Relaxed structures: Rb2KNiF6

In Rb2KNiF6, one Rb atom in 8 was replaced by Cs or Ba. All runs used one cell of 40 atoms, in which the atoms and the lattice relaxed.

Cs substituting for Rb in Rb2KNiF6 (Fm-3m), 1 in 8, spin-polarized, relaxed in r2SCAN:
{"group": "P-43m", "cell": {"a": 8.739}, "sites": [["Cs", "1a", 0, 0, 0], ["F", "12i", 0.0376, 0.2536, 0.2536], ["F", "12i", 0.2519, 0.2519, 0.4666], ["K", "4e", 0.2488, 0.2488, 0.7512], ["Ni", "4e", 0.2525, 0.2525, 0.2525], ["Rb", "1b", 0.5, 0.5, 0.5], ["Rb", "3c", 0, 0.5, 0.5], ["Rb", "3d", 0, 0, 0.5]]}

Cs substituting for Rb in Rb2KNiF6 (Fm-3m), 1 in 8, spin-polarized, relaxed in PBEsol:
{"group": "P-43m", "cell": {"a": 8.72}, "sites": [["Cs", "1a", 0, 0, 0], ["F", "12i", 0.0367, 0.2531, 0.2531], ["F", "12i", 0.2515, 0.2515, 0.4667], ["K", "4e", 0.2492, 0.2492, 0.7508], ["Ni", "4e", 0.252, 0.252, 0.252], ["Rb", "1b", 0.5, 0.5, 0.5], ["Rb", "3c", 0, 0.5, 0.5], ["Rb", "3d", 0, 0, 0.5]]}

Ba substituting for Rb in Rb2KNiF6 (Fm-3m), 1 in 8, spin-polarized, relaxed in r2SCAN (doubtful: the cells may be in different spin or electronic states, so their differences needn't come from the stated change):
{"group": "P-43m", "cell": {"a": 8.762}, "sites": [["Ba", "1a", 0, 0, 0], ["F", "12i", 0.022, 0.2352, 0.2352], ["F", "12i", 0.242, 0.242, 0.4599], ["K", "4e", 0.2588, 0.2588, 0.7412], ["Ni", "4e", 0.2414, 0.2414, 0.2414], ["Rb", "1b", 0.5, 0.5, 0.5], ["Rb", "3c", 0, 0.5, 0.5], ["Rb", "3d", 0, 0, 0.5]]}

Ba substituting for Rb in Rb2KNiF6 (Fm-3m), 1 in 8, spin-polarized, relaxed in PBEsol (doubtful):
{"group": "P-43m", "cell": {"a": 8.689}, "sites": [["Ba", "1a", 0, 0, 0], ["F", "12i", 0.0224, 0.2346, 0.2346], ["F", "12i", 0.2423, 0.2423, 0.4591], ["K", "4e", 0.2589, 0.2589, 0.7411], ["Ni", "4e", 0.2409, 0.2409, 0.2409], ["Rb", "1b", 0.5, 0.5, 0.5], ["Rb", "3c", 0, 0.5, 0.5], ["Rb", "3d", 0, 0, 0.5]]}
